Relaxed structures: GaAl6Sb7

One point defect at a time was put into GaAl6Sb7: Sb vacancy (site 1 of 4); Al interstitial. The perfect cell has 28 atoms. Its lattice was held, and the atoms relaxed.

A neutral Sb vacancy (site 1 of 4) in GaAl6Sb7 (I-4m2), 28-atom cell, relaxed in PBEsol (VASP):
27
Lattice="-4.362 4.362 0 -4.362 -4.362 0 -2.181 -2.181 21.5139" pbc="T T T"
Ga -4.592 -0.404 0.364
Ga -4.135 3.961 0.365
Sb -2.183 0.214 1.473
Al -6.546 -1.467 2.076
Al -2.183 -1.39 3.538
Sb -4.636 -1.997 4.28
Sb -4.093 2.365 4.282
Al -4.377 -4.199 5.904
Al -4.353 0.161 5.904
Sb -2.184 0.07 7.512
Sb -6.546 0.152 7.497
Al -6.55 -2.09 9.064
Al -2.18 -2.096 9.137
Sb -8.708 -2.178 10.698
Sb -4.383 -2.174 10.684
Al -8.728 -0.008 12.285
Al -4.364 -0.025 12.294
Sb -6.54 -4.465 13.88
Sb -6.551 -0.094 13.879
Al -6.574 -2.301 15.474
Al -6.517 2.061 15.483
Sb -4.366 -2.353 17.019
Sb -8.724 -2.407 17.115
Al -8.725 -0.162 18.609
Al -4.365 -0.284 18.724
Sb -6.479 -4.732 20.263
Sb -6.61 -0.368 20.265

A neutral Al interstitial in GaAl6Sb7 (I-4m2), 28-atom cell, spin-polarized, relaxed in PBEsol (VASP):
29
Lattice="-4.362 4.362 0 -4.362 -4.362 0 -2.181 -2.181 21.5139" pbc="T T T"
Sb -2.181 0 1.436
Sb -6.543 0 1.466
Al -6.543 -2.221 3.001
Al -2.181 -2.14 3.001
Sb -4.362 -2.181 4.593
Al -6.543 0 4.578
Sb -4.362 2.181 4.593
Al -4.389 -4.362 6.182
Al -4.335 0 6.182
Sb -6.543 0 7.74
Sb -2.181 0 7.745
Al -6.543 -2.182 9.276
Al -2.181 -2.18 9.276
Sb -8.724 -2.181 10.798
Sb -4.362 -2.181 10.799
Al -8.723 0 12.327
Al -4.363 0 12.327
Sb -6.543 -4.362 13.851
Sb -6.543 0 13.853
Al -6.543 -2.182 15.382
Al -2.181 -2.18 15.382
Sb -8.724 -2.181 16.91
Sb -4.362 -2.181 16.909
Al -4.362 -4.361 18.435
Al -4.362 -0.001 18.435
Sb -6.543 -4.362 19.957
Sb -6.543 0 19.958
Ga -6.545 -2.181 21.455
Ga -6.541 2.181 21.455
